Computed properties of CaAlGaSe4 (I-4)

CaAlGaSe4 was modelled from ZnAl2Se4 (I-4) by replacing 50% of the Al by Ga in an ordered pattern, then replacing Zn by Ca.

How was it computed?
The geometry is from PBEsol (420 eV cutoff) under symmetry constraints. Values from the machine-learned potential PET-MAD-S 1.6 and r2SCAN follow a separate relaxation.

Computing times, on virtual CPUs of a shared Intel Xeon (Granite Rapids) server
Method | k-points | One run
PBEsol | 9×9×9 | 3.1 min on 1 CPU
r2SCAN | 9×9×9 | 2.6 min on 2 CPUs
PET-MAD-S 1.6 | n/a | under 1 s on 1 CPU
One run is the wall time to compute the 7-atom cell from scratch, at fixed geometry with those k-points, plus any analysis of its bands, orbitals and charges, which differs between methods.

The cell's proportions changed by 58% as it relaxed. A machine-learned potential finds that this structure, once disturbed, distorts and gains at least 6 meV per atom.

Where are the atoms?
data_CaAlGaSe4
_symmetry_space_group_name_H-M 'I-4'
_symmetry_Int_Tables_number 82
_cell_length_a 6.581
_cell_length_b 6.581
_cell_length_c 8.234
_cell_angle_alpha 90
_cell_angle_beta 90
_cell_angle_gamma 90
loop_
_atom_site_label
_atom_site_fract_x
_atom_site_fract_y
_atom_site_fract_z
Ga1 0.5 0 0.25
Al1 0 0 0.5
Ca1 0 0 0
Se1 0.2211 0.2095 0.3429

Ca has 4 Se at 2.95 Å; Al has 4 Se at 2.39 Å; Ga has 4 Se at 2.42 Å.

What is known of its stability?
At 0 K, PET-MAD-S 1.6 finds it unstable, with imaginary vibration in a supercell of 56 atoms (down to 45i cm⁻¹).

What does the calculation predict?
Property | PBEsol | PET-MAD-S 1.6 | r2SCAN
Band gap (eV) | 2.31 | n/a | 3.05
Formation energy (eV/atom) | −1.039 | −1.246 | −1.243
Volume per atom (Å³) | 25.47 | 26.91 | 26.89
Bulk modulus (GPa) | n/a | 28 | n/a
Harmonic-mean electron mass (m_e) | 0.277 | n/a | 0.321
Harmonic-mean hole mass (m_e) | n/a | n/a | 0.86

In PBEsol the gap is direct.